Relaxed structures: LaVS4

In LaVS4, every V atom was replaced by As or Nb. Each began in the structure of LaVS4, and the atoms and the lattice relaxed within its symmetry.

LaVS4 (I41/a), relaxed in LDA (GPAW):
{"group": "I4_1/a", "origin": 2, "cell": {"a": 6.091, "c": 14.378}, "sites": [["La", "4a", 0, 0.25, 0.125], ["S", "16f", 0.1305, 0.0127, 0.2944], ["V", "4b", 0, 0.25, 0.625]]}

LaAsS4 (I41/a), relaxed in PBEsol (VASP):
{"group": "I4_1/a", "origin": 2, "cell": {"a": 6.199, "c": 14.262}, "sites": [["As", "4a", 0, 0.25, 0.125], ["La", "4b", 0, 0.25, 0.625], ["S", "16f", 0.1621, 0.4956, 0.211]]}

LaNbS4 (I41/a), relaxed in PBEsol (VASP):
{"group": "I4_1/a", "origin": 2, "cell": {"a": 6.358, "c": 14.243}, "sites": [["La", "4b", 0, 0.25, 0.625], ["Nb", "4a", 0, 0.25, 0.125], ["S", "16f", 0.1552, 0.0107, 0.7893]]}

LaNbS4 (I41/a), relaxed in LDA (GPAW):
{"group": "I4_1/a", "origin": 2, "cell": {"a": 6.306, "c": 14.089}, "sites": [["La", "4a", 0, 0.25, 0.125], ["Nb", "4b", 0, 0.25, 0.625], ["S", "16f", 0.1568, 0.0093, 0.2885]]}

LaNbS4 (I41/a), held on the lattice of LaVS4, relaxed in r2SCAN (VASP):
{"group": "I4_1/a", "origin": 2, "cell": {"a": 6.24, "c": 14.656}, "sites": [["La", "4a", 0, 0.25, 0.125], ["Nb", "4b", 0, 0.25, 0.625], ["S", "16f", 0.1534, 0.0127, 0.2899]]}

LaNbS4 (I41/a), held on the lattice of LaVS4, relaxed in PBEsol (VASP):
{"group": "I4_1/a", "origin": 2, "cell": {"a": 6.149, "c": 14.479}, "sites": [["La", "4b", 0, 0.25, 0.625], ["Nb", "4a", 0, 0.25, 0.125], ["S", "16f", 0.1569, 0.012, 0.7874]]}
